Tetragonal Zr5TiZn4 from first principles

The starting structure is a calculated one from the Alexandria database (agm003638547).

Structure relaxed by r2SCAN in our DFT code. Also run on that structure: the hybrid HSE06 (our DFT code). Relaxed separately: PBEsol (our DFT code) and the machine-learned potential PET-OMAD-S.

Computing times, on virtual CPUs of a shared AMD EPYC server
Method | k-points | One run
r2SCAN (our DFT code) | 9×9×2 | 48 s on 1 CPU
r2SCAN (VASP) | 9×9×2 | not given
PBEsol (our DFT code) | 9×9×2 | 29 s on 1 CPU
r2SCAN+rVV10 (our DFT code) | 9×9×2 | 36 s on 1 CPU
HSE06 (our DFT code) | 9×9×2 | 62 s on 6 CPUs
HSE12 (our DFT code) | 9×9×2 | 61 s on 6 CPUs
PET-OMAD-S | n/a | under 1 s on 1 CPU
One run is the wall time to compute the 10-atom cell from scratch, at fixed geometry with those k-points, plus any analysis of its bands, orbitals and charges, which differs between methods.

HSE06 tends to make a metal's bands too wide and its moments too large, so a GGA is often nearer to measurement. The density of states is a broadened average over interpolated bands, and can be 20% or more from the value at the Fermi level itself.

The crystal is tetragonal (P4/mmm). Its primitive cell in JSON:
{"lattice_angstrom": [[3.294, 0.0, 0.0], [0.0, 3.294, 0.0], [0.0, 0.0, 17.3433]], "species": ["Ti", "Zn", "Zn", "Zn", "Zn", "Zr", "Zr", "Zr", "Zr", "Zr"], "fractional": [[0.5, 0.5, 0.5], [0.5, 0.5, 0.097], [0.5, 0.5, 0.903], [0.5, 0.5, 0.2924], [0.5, 0.5, 0.7076], [0.0, 0.0, 0.0], [0.0, 0.0, 0.1948], [0.0, 0.0, 0.8052], [0.0, 0.0, 0.3917], [0.0, 0.0, 0.6083]]}

Formation energy (eV/atom): r2SCAN gives −0.238, PBEsol gives −0.219, PET-OMAD-S gives −0.224
Volume per atom (Å³): r2SCAN gives 18.82, PBEsol gives 18.23, PET-OMAD-S gives 18.24
Bulk modulus (GPa): PBEsol gives 114, PET-OMAD-S gives 102
Density of states at E_F (states/eV per atom): r2SCAN gives 0.68, HSE06 gives 0.52, PBEsol gives 0.77

It has no band gap in r2SCAN, and the states at the Fermi level are mainly Zr d and Ti d. It has none in HSE06 or HSE12 either.

At 0 K, PBEsol finds no imaginary vibration at the zone centre.